Computed properties of BaSnZrTiO6 (P4mm)

This crystal was derived from BaPbZrTiO6 (P4mm) by replacing Pb by Sn.

Method
r2SCAN: meta-GGA DFT (VASP), gave the structure
HSE06: hybrid DFT (VASP), at the r2SCAN geometry
PBEsol: plane-wave DFT (Quantum ESPRESSO), relaxed for itself
SevenNet-0: machine-learned potential, relaxed for itself

Computing times, on virtual CPUs of a shared Intel Xeon server
Method | k-points | One run
r2SCAN (VASP) | 6×6×3 | not given
r2SCAN (GPAW) | 6×6×3 | 6.6 min on 4 CPUs
PBEsol (Quantum ESPRESSO) | 6×6×3 | not given
LAK (VASP) | 6×6×3 | not given
HSE06 (VASP) | 4×4×2 | not given
SevenNet-0 | n/a | under 1 s on 1 CPU
One run is the wall time to compute the 10-atom cell from scratch, at fixed geometry with those k-points, plus any analysis of its bands, orbitals and charges, which differs between methods.

A machine-learned potential finds that this structure, once disturbed, distorts and gains at least 20 meV per atom.

Properties
Band gap (eV): r2SCAN gives 1.48, HSE06 gives 2.34, PBEsol gives 1.26
Formation energy (eV/atom): r2SCAN gives −3.034, PBEsol gives −2.836, SevenNet-0 gives −2.758
Volume per atom (Å³): r2SCAN gives 14.02, PBEsol gives 13.68, SevenNet-0 gives 14.60
Harmonic-mean hole mass (m_e): r2SCAN gives 0.74

In r2SCAN the gap is indirect; the valence edge is mainly O p and Sn s; the conduction edge is mainly Ti d.

Stability
At 0 K, SevenNet-0 finds it unstable, with imaginary vibration at the zone centre (down to 130i cm⁻¹).

Structure
The crystal is tetragonal (P4mm). Its primitive cell in POSCAR format:
BaSnZrTiO6
1.0
3.9813 0 0
0 3.9813 0
0 0 8.8465
O Ti Zr Ba Sn
6 1 1 1 1
Direct
0.5 0 0.3015
0.5 0 0.7986
0 0.5 0.3015
0 0.5 0.7986
0.5 0.5 0.0148
0.5 0.5 0.5703
0.5 0.5 0.7708
0.5 0.5 0.2387
0 0 0.5049
0 0 0.9603

Ba has 8 O at 2.68 to 2.87 Å; Zr has 5 O at 1.98 to 2.07 Å; Ti has 6 O at 1.77 to 2.16 Å.